Crystal record: Nb3VAu2 (Amm2)

This crystal was modelled from Nb2Au (Fmmm) by replacing 25% of the Nb by V in an ordered pattern.

How was it computed?
Our DFT code relaxed the cell in r2SCAN, with our DFT code's soft PAW datasets, plane waves to 500 eV, Gaussian smearing of 0.1 eV. A copy was also relaxed with PBEsol (our DFT code) and the machine-learned potential PET-OMat-S.

Computing times, on virtual CPUs of a shared AMD EPYC server
Method | k-points | One run
r2SCAN (our DFT code) | 10×9×9 | 2.1 min on 1 CPU
PBEsol (our DFT code) | 10×9×9 | 89 s on 1 CPU
TPSS (VASP) | 10×9×9 | not given
PET-OMat-S | n/a | under 1 s on 1 CPU
One run is the wall time to compute the 6-atom cell from scratch, at fixed geometry with those k-points, plus any analysis of its bands, orbitals and charges, which differs between methods.

The density of states is a broadened average over interpolated bands, and can be 20% or more from the value at the Fermi level itself.

Where are the atoms?
The crystal is orthorhombic (Amm2). Its primitive cell in JSON:
{"lattice_angstrom": [[-3.5459, 0.0, 0.0], [0.0, 4.2336, 0.0], [0.0, -2.1168, -6.7462]], "species": ["V", "Nb", "Nb", "Nb", "Au", "Au"], "fractional": [[0.5, 0.1688, 0.3377], [0.0, 0.665, 0.33], [0.0, 0.3292, 0.6584], [0.5, 0.832, 0.6639], [0.0, 0.0068, 0.0136], [0.5, 0.4982, 0.9964]]}

What does the calculation predict?
Property | r2SCAN | PBEsol | PET-OMat-S
Formation energy (eV/atom) | −0.111 | −0.111 | −0.078
Volume per atom (Å³) | 16.88 | 16.46 | 17.19
Bulk modulus (GPa) | 184 | 194 | 167
Density of states within 0.4 eV of E_F (states/eV per atom) | 0.69 | 0.71 | n/a
Shear modulus (GPa) | 53 | 61 | 47

It has no band gap in r2SCAN, and the states at the Fermi level are mainly Nb d and V d.

What is known of its stability?
At 0 K, PBEsol finds no imaginary vibration at the zone centre. Its r2SCAN energy of mixing from Nb2Au and V2Au in the Fmmm structure is +20 meV/atom.